Y6GaTe5 (C2/m)

The starting structure is a calculated one from the Alexandria database (agm006121291).

Method
Structure relaxed by r2SCAN in our DFT code. Also run on that structure: the hybrid HSE06 (our DFT code). Relaxed separately: PBEsol (our DFT code) and the machine-learned potential PET-OMat-S.

Computing times, on virtual CPUs of a shared AMD EPYC server
Method | k-points | One run
r2SCAN (our DFT code) | 5×5×4 | 75 s on 2 CPUs
r2SCAN (VASP) | 5×5×4 | not given
PBEsol (our DFT code) | 5×5×4 | 71 s on 1 CPU
r2SCAN+D3(BJ)-ATM (our DFT code) | 5×5×4 | 78 s on 1 CPU
MS1 (VASP) | 5×5×4 | not given
HSE06 (our DFT code) | 5×5×4 | 3.5 min on 8 CPUs
PET-OMat-S | n/a | under 1 s on 1 CPU
One run is the wall time to compute the 12-atom cell from scratch, at fixed geometry with those k-points, plus any analysis of its bands, orbitals and charges, which differs between methods.

HSE06 tends to make a metal's bands too wide and its moments too large, so a GGA is often nearer to measurement. The density of states is a broadened average over interpolated bands, and can be 20% or more from the value at the Fermi level itself.

Properties
Property | r2SCAN | HSE06 | PBEsol | PET-OMat-S
Formation energy (eV/atom) | −1.499 | n/a | −1.318 | −1.278
Volume per atom (Å³) | 29.06 | n/a | 27.75 | 29.15
Bulk modulus (GPa) | n/a | n/a | 64 | 54
Density of states within 0.4 eV of E_F (states/eV per atom) | 0.43 | 0.38 | 0.44 | n/a
Shear modulus (GPa) | n/a | n/a | 34 | 27
Debye temperature from elasticity (K) | n/a | n/a | 257 | 230
Highest phonon at Γ (cm⁻¹) | n/a | n/a | 199 | 199

It has no band gap in r2SCAN, and the states at the Fermi level are mainly Y d. It has none in HSE06 either.

Stability
At 0 K, PBEsol finds no imaginary vibration at the zone centre.

Structure
The crystal is monoclinic (C2/m). Its primitive cell in POSCAR format:
Y6GaTe5
1.0
3.7757 -6.5057 -0.0032
3.7757 6.5057 -0.0032
-2.5036 0 7.0996
Ga Y Te
1 6 5
Direct
0 0 0
0.2261 0.2261 0.7624
0.7739 0.7739 0.2376
0.0761 0.3851 0.2319
0.9239 0.6149 0.7681
0.6149 0.9239 0.7681
0.3851 0.0761 0.2319
0.5 0.5 0.5
0.6647 0.3353 0
0.3353 0.6647 0
0.8249 0.1751 0.5
0.1751 0.8249 0.5